Relaxed structures: Sn4Ge4S3Se5

In Sn4Ge4S3Se5, one S atom in 6 (site 2 of 3) was replaced by N, P or Te. All runs used one cell of 32 atoms, in which the atoms and the lattice relaxed.

Sn4Ge4S3Se5 (Pm), relaxed in r2SCAN+rVV10:
{"group": "Pm", "cell": {"a": 9.017, "b": 3.905, "c": 11.121, "beta": 90.92}, "sites": [["Ge", "1a", 0.0567, 0, 0.8575], ["Ge", "1a", 0.6758, 0, 0.3778], ["Ge", "1b", 0.3107, 0.5, 0.6216], ["Ge", "1b", 0.9427, 0.5, 0.1443], ["S", "1a", 0.0089, 0, 0.6428], ["S", "1b", 0.5083, 0.5, 0.3509], ["S", "1b", 0.9917, 0.5, 0.3578], ["Se", "1a", 0.2329, 0, 0.1465], ["Se", "1a", 0.4953, 0, 0.6416], ["Se", "1a", 0.7538, 0, 0.1576], ["Se", "1b", 0.2455, 0.5, 0.8429], ["Se", "1b", 0.7711, 0.5, 0.8543], ["Sn", "1a", 0.1862, 0, 0.3927], ["Sn", "1a", 0.5658, 0, 0.8852], ["Sn", "1b", 0.4393, 0.5, 0.1196], ["Sn", "1b", 0.8154, 0.5, 0.6068]]}

Sn4Ge4S3Se5 (Pm), relaxed in rVV10:
{"group": "Pm", "cell": {"a": 8.981, "b": 4.032, "c": 11.437, "beta": 91.28}, "sites": [["Ge", "1a", 0.0627, 0, 0.8554], ["Ge", "1a", 0.6707, 0, 0.3758], ["Ge", "1b", 0.3142, 0.5, 0.623], ["Ge", "1b", 0.9379, 0.5, 0.1472], ["S", "1a", 0.0174, 0, 0.6413], ["S", "1b", 0.4976, 0.5, 0.3521], ["S", "1b", 0.984, 0.5, 0.3602], ["Se", "1a", 0.2211, 0, 0.142], ["Se", "1a", 0.5049, 0, 0.6394], ["Se", "1a", 0.7436, 0, 0.1557], ["Se", "1b", 0.2567, 0.5, 0.8443], ["Se", "1b", 0.7822, 0.5, 0.8589], ["Sn", "1a", 0.1835, 0, 0.3888], ["Sn", "1a", 0.5699, 0, 0.8834], ["Sn", "1b", 0.4346, 0.5, 0.1212], ["Sn", "1b", 0.8191, 0.5, 0.6112]]}

N substituting for S (site 2 of 3) in Sn4Ge4S3Se5 (Pm), 1 in 6, relaxed in r2SCAN+rVV10:
32
Lattice="-0.0079 -7.6908 0.0019 9.0581 0.0084 0.0584 0.0807 3.8431 10.9889" pbc="T T T"
Sn 5.051 -1.9 1.411
Ge 0.51 -5.76 1.548
Sn 4.883 -5.776 1.585
Se 6.84 -3.895 1.637
Ge 0.485 -1.933 1.576
Se 6.884 0.069 1.605
Se 2.205 -3.825 1.747
Se 2.177 -0.027 1.744
N 4.156 -5.814 3.61
S 0.072 -5.762 3.915
S 4.585 -1.83 3.895
S 9.071 -1.916 3.995
Ge 3.189 -4.275 4.168
Ge 3.192 0.296 4.16
Sn 7.34 -3.845 4.377
Sn 7.319 0.01 4.352
Sn 1.757 -1.92 6.523
Sn 1.734 1.92 6.584
Ge 6.325 -1.91 6.853
Ge 6.344 1.931 6.89
Se 4.664 -3.84 7.13
S 9.051 -3.831 7.089
Se 4.664 0.019 7.134
S 9.063 0.007 7.088
Se 2.163 -1.916 9.349
Se 6.939 -1.908 9.3
Se 6.962 1.934 9.332
Se 2.189 1.93 9.38
Ge 8.665 -3.821 9.481
Ge 8.673 -0.002 9.483
Sn 4 -3.819 9.837
Sn 4.004 -0.015 9.843

N substituting for S (site 2 of 3) in Sn4Ge4S3Se5 (Pm), 1 in 6, relaxed in rVV10:
32
Lattice="-0.011 -8.0251 -0.0022 8.8668 0.0127 0.1846 0.2309 4.0161 11.4217" pbc="T T T"
Sn 5.026 -1.966 1.607
Ge 0.587 -5.993 1.675
Se 6.884 -4.045 1.744
Ge 0.576 -2.015 1.711
Se 6.972 0.079 1.687
Sn 4.887 -6.039 1.772
Se 2.373 -3.97 1.773
Se 2.3 -0.021 1.778
N 4.22 -6.125 3.876
S 0.271 -5.973 4.088
S 0.161 -2.002 4.128
S 4.745 -1.79 4.169
Ge 3.191 -4.601 4.373
Ge 3.229 0.258 4.371
Sn 7.216 -0.011 4.538
Sn 7.3 -4.01 4.58
Sn 1.792 -1.989 6.884
Sn 1.754 2.002 6.997
Ge 6.24 -1.986 7.252
Ge 6.266 2.027 7.257
Se 4.531 -3.996 7.393
Se 4.539 0.041 7.397
S 8.854 -3.985 7.455
S 8.854 0.022 7.473
Se 2.085 -1.989 9.778
Se 6.729 -1.979 9.793
Se 2.082 2.026 9.825
Se 6.762 2.033 9.801
Ge 8.496 -3.977 9.905
Ge 8.506 0.012 9.922
Sn 3.98 -3.987 10.205
Sn 3.981 0.003 10.219

P substituting for S (site 2 of 3) in Sn4Ge4S3Se5 (Pm), 1 in 6, relaxed in r2SCAN+rVV10:
32
Lattice="0 -7.724 0 9.1072 0 0.022 0.0283 3.862 11.0061" pbc="T T T"
Sn 5.102 -1.931 1.301
Sn 5.091 -5.793 1.381
Ge 0.52 -5.793 1.578
Se 6.966 -3.859 1.556
Ge 0.505 -1.931 1.611
Se 6.966 -0.003 1.556
Se 2.211 -3.86 1.793
Se 2.211 -0.002 1.793
P 4.587 -5.793 3.913
S 4.515 -1.931 3.857
S 9.114 -5.793 3.961
S 0.01 -1.931 3.957
Ge 3.044 -3.914 4.219
Ge 3.044 0.052 4.219
Sn 7.335 -3.88 4.327
Sn 7.335 0.018 4.327
Sn 1.676 -1.931 6.51
Sn 1.677 1.931 6.603
Ge 6.303 -1.931 6.836
Ge 6.291 1.931 6.836
Se 4.634 -3.857 7.131
S 9.049 -3.871 7.07
Se 4.634 -0.005 7.131
S 9.049 0.009 7.07
Se 6.95 -1.931 9.276
Se 6.932 1.931 9.296
Se 2.127 -1.931 9.399
Se 2.153 1.931 9.418
Ge 8.655 -3.862 9.453
Ge 8.655 0 9.453
Sn 3.966 -3.834 9.82
Sn 3.966 -0.028 9.82

P substituting for S (site 2 of 3) in Sn4Ge4S3Se5 (Pm), 1 in 6, relaxed in rVV10:
32
Lattice="0 -7.9838 0 9.0277 0 0.0906 0.11 3.9919 11.392" pbc="T T T"
Sn 5.115 -1.996 1.426
Sn 5.12 -5.988 1.508
Se 7.055 -3.986 1.604
Se 7.055 -0.006 1.604
Ge 0.601 -5.988 1.68
Ge 0.583 -1.996 1.726
Se 2.335 -3.987 1.85
Se 2.335 -0.005 1.85
S 0.135 -5.988 4.1
P 4.694 -5.988 4.107
S 0.129 -1.996 4.122
S 4.645 -1.996 4.068
Ge 3.12 -4.04 4.393
Ge 3.12 0.048 4.393
Sn 7.346 -4.013 4.453
Sn 7.346 0.021 4.453
Sn 1.676 -1.996 6.863
Sn 1.679 1.996 6.929
Ge 6.252 -1.996 7.131
Ge 6.234 1.996 7.14
Se 4.53 -3.986 7.364
S 8.928 -4 7.358
Se 4.53 -0.006 7.364
S 8.928 0.008 7.358
Se 6.81 -1.996 9.658
Se 6.798 1.996 9.689
Ge 8.557 -3.991 9.805
Se 2.039 -1.996 9.801
Ge 8.557 -0.001 9.805
Se 2.059 1.996 9.808
Sn 3.947 -3.968 10.156
Sn 3.947 -0.023 10.156

Te substituting for S (site 2 of 3) in Sn4Ge4S3Se5 (Pm), 1 in 6, relaxed in r2SCAN+rVV10:
32
Lattice="0 -7.8781 0 9.0595 0 0.0662 0.08 3.939 11.2021" pbc="T T T"
Sn 5.208 -5.909 1.22
Sn 5.095 -1.97 1.366
Ge 0.514 -5.909 1.62
Ge 0.502 -1.97 1.567
Se 6.995 -3.903 1.669
Se 6.995 -0.036 1.669
Se 2.205 -3.938 1.756
Se 2.205 -0.001 1.756
S 4.397 -1.97 3.945
S 0.086 -5.909 4
S 0.132 -1.97 3.957
Te 4.578 -5.909 4.079
Ge 2.807 -3.784 4.219
Ge 2.807 -0.155 4.219
Sn 7.435 -3.924 4.422
Sn 7.435 -0.015 4.422
Sn 1.712 1.97 6.836
Sn 1.727 -1.97 6.867
Ge 6.294 -1.97 7.047
Ge 6.295 1.97 7.055
Se 4.637 -3.924 7.275
S 9.04 -3.939 7.287
Se 4.637 -0.015 7.275
S 9.04 0 7.287
Se 6.947 -1.97 9.508
Se 6.923 1.97 9.517
Se 2.158 -1.97 9.619
Se 2.154 1.97 9.585
Ge 8.633 -3.947 9.667
Ge 8.633 0.008 9.667
Sn 4.004 -3.945 9.958
Sn 4.004 0.006 9.958

Te substituting for S (site 2 of 3) in Sn4Ge4S3Se5 (Pm), 1 in 6, relaxed in rVV10:
32
Lattice="0 -8.1426 0 9.0114 0 0.0902 0.1069 4.0713 11.525" pbc="T T T"
Sn 5.196 -6.107 1.311
Sn 5.112 -2.036 1.441
Ge 0.563 -2.036 1.636
Ge 0.571 -6.107 1.708
Se 7.054 -4.043 1.691
Se 7.054 -0.029 1.691
Se 2.303 -4.073 1.798
Se 2.303 0.002 1.798
S 0.171 -6.107 4.149
S 0.229 -2.036 4.088
S 4.488 -2.036 4.091
Te 4.629 -6.107 4.243
Ge 2.84 -3.892 4.334
Ge 2.84 -0.18 4.334
Sn 7.444 -4.053 4.525
Sn 7.444 -0.019 4.525
Sn 1.696 -2.036 7.119
Sn 1.69 2.036 7.07
Ge 6.235 -2.036 7.262
Ge 6.255 2.036 7.314
Se 4.538 -4.059 7.464
S 8.929 -4.075 7.488
Se 4.538 -0.012 7.464
S 8.929 0.004 7.488
Se 6.831 -2.036 9.794
Se 6.808 2.036 9.848
Ge 8.557 -4.073 9.931
Se 2.065 -2.036 9.947
Ge 8.557 0.002 9.931
Se 2.074 2.036 9.908
Sn 3.975 -4.075 10.225
Sn 3.975 0.003 10.225
